Computed properties of Pb3BiO6 (R-3)

Pb3BiO6 was modelled from Sr3BiO6 (R-3) by replacing Sr by Pb.

Method
VASP relaxed the cell in r2SCAN, with PBE PAW potentials (O, Pb_d, Bi_d), a 520 eV cutoff, Gaussian smearing of 0.1 eV. A copy was also relaxed with the machine-learned potential SevenNet-l3i5.

Computing times, on virtual CPUs of a shared Intel Xeon server
Method | k-points | One run
r2SCAN (VASP) | 6×6×6 | not given
r2SCAN (GPAW) | 6×6×6 | 3.4 min on 8 CPUs
SCAN (VASP) | 6×6×6 | not given
OFR2 (VASP) | 6×6×6 | not given
HSE06 (VASP) | 6×6×6 | not given
HSEsol (VASP) | 6×6×6 | not given
SevenNet-l3i5 | n/a | under 1 s on 1 CPU
One run is the wall time to compute the 10-atom cell from scratch, at fixed geometry with those k-points, plus any analysis of its bands, orbitals and charges, which differs between methods. HSE06 (VASP) takes its exact exchange from every second k-point along each axis. HSEsol (VASP) takes its exact exchange from every second k-point along each axis.

The density of states is a broadened average over interpolated bands, and can be 20% or more from the value at the Fermi level itself.

Properties
Formation energy (eV/atom): r2SCAN gives −1.108, SevenNet-l3i5 gives −0.977
Volume per atom (Å³): r2SCAN gives 15.95, SevenNet-l3i5 gives 16.63
Bulk modulus (GPa): SevenNet-l3i5 gives 80
Density of states at E_F (states/eV per atom): r2SCAN gives 0.11

It has no band gap in r2SCAN. It has none in HSE06 or HSEsol either.

Stability
At 0 K, SevenNet-l3i5 finds a vibration that is very soft or unstable.

Structure
Trigonal, R-3 (No. 148, hexagonal axes), with a = 6.072 Å, c = 14.987 Å
O 18f (0.1086, 0.3570, 0.0723)
Pb 3a (0, 0, 0), 6c (0, 0, 0.2755)
Bi 3b (0, 0, 1/2)